Relaxed structures: Ag12Ga3Sn

One point defect at a time was put into Ag12Ga3Sn: Ag-on-Ga antisite (site 1 of 2); Ag vacancy (site 2 of 5). The perfect cell has 32 atoms. Its lattice was held, and the atoms relaxed.

Ag12Ga3Sn (P4/mmm), relaxed in r2SCAN:
{"group": "P4/mmm", "cell": {"a": 4.138, "c": 16.294}, "sites": [["Ag", "1a", 0, 0, 0], ["Ag", "1b", 0, 0, 0.5], ["Ag", "2g", 0, 0, 0.2444], ["Ag", "4i", 0, 0.5, 0.1221], ["Ag", "4i", 0, 0.5, 0.3667], ["Ga", "1c", 0.5, 0.5, 0], ["Ga", "2h", 0.5, 0.5, 0.2448], ["Sn", "1d", 0.5, 0.5, 0.5]]}

Ag12Ga3Sn (P4/mmm), relaxed in PBEsol:
{"group": "P4/mmm", "cell": {"a": 4.096, "c": 16.075}, "sites": [["Ag", "1a", 0, 0, 0], ["Ag", "1b", 0, 0, 0.5], ["Ag", "2g", 0, 0, 0.2446], ["Ag", "4i", 0, 0.5, 0.1222], ["Ag", "4i", 0, 0.5, 0.3671], ["Ga", "1c", 0.5, 0.5, 0], ["Ga", "2h", 0.5, 0.5, 0.245], ["Sn", "1d", 0.5, 0.5, 0.5]]}

A neutral Ag-on-Ga antisite (site 1 of 2) in Ag12Ga3Sn (P4/mmm), 32-atom cell, relaxed in r2SCAN:
{"group": "I4/mmm", "cell": {"a": 5.852, "c": 32.588}, "sites": [["Ag", "2a", 0, 0, 0], ["Ag", "4c", 0, 0.5, 0], ["Ag", "4d", 0, 0.5, 0.25], ["Ag", "8g", 0, 0.5, 0.1229], ["Ag", "16m", 0.2483, 0.2483, 0.4383], ["Ag", "16m", 0.2494, 0.2494, 0.1837], ["Ga", "2b", 0, 0, 0.5], ["Ga", "4e", 0, 0, 0.1215], ["Ga", "4e", 0, 0, 0.3765], ["Sn", "4e", 0, 0, 0.2502]]}

A neutral Ag-on-Ga antisite (site 1 of 2) in Ag12Ga3Sn (P4/mmm), 32-atom cell, relaxed in PBEsol:
{"group": "I4/mmm", "cell": {"a": 5.793, "c": 32.149}, "sites": [["Ag", "2a", 0, 0, 0], ["Ag", "4c", 0, 0.5, 0], ["Ag", "4d", 0, 0.5, 0.25], ["Ag", "8g", 0, 0.5, 0.1229], ["Ag", "16m", 0.2484, 0.2484, 0.4383], ["Ag", "16m", 0.2497, 0.2497, 0.1838], ["Ga", "2b", 0, 0, 0.5], ["Ga", "4e", 0, 0, 0.1217], ["Ga", "4e", 0, 0, 0.3769], ["Sn", "4e", 0, 0, 0.25]]}

A neutral Ag vacancy (site 2 of 5) in Ag12Ga3Sn (P4/mmm), 32-atom cell, relaxed in r2SCAN:
{"group": "I4/mmm", "cell": {"a": 5.852, "c": 32.588}, "sites": [["Ag", "2b", 0, 0, 0.5], ["Ag", "4e", 0, 0, 0.1263], ["Ag", "4e", 0, 0, 0.2504], ["Ag", "4e", 0, 0, 0.373], ["Ag", "16m", 0.2484, 0.2484, 0.065], ["Ag", "16m", 0.2493, 0.2493, 0.1884], ["Ga", "4d", 0, 0.5, 0.25], ["Ga", "8g", 0, 0.5, 0.1261], ["Sn", "4c", 0, 0.5, 0]]}

A neutral Ag vacancy (site 2 of 5) in Ag12Ga3Sn (P4/mmm), 32-atom cell, relaxed in PBEsol:
{"group": "I4/mmm", "cell": {"a": 5.793, "c": 32.149}, "sites": [["Ag", "2b", 0, 0, 0.5], ["Ag", "4e", 0, 0, 0.1263], ["Ag", "4e", 0, 0, 0.2504], ["Ag", "4e", 0, 0, 0.3729], ["Ag", "16m", 0.2486, 0.2486, 0.065], ["Ag", "16m", 0.2492, 0.2492, 0.1884], ["Ga", "4d", 0, 0.5, 0.25], ["Ga", "8g", 0, 0.5, 0.1261], ["Sn", "4c", 0, 0.5, 0]]}
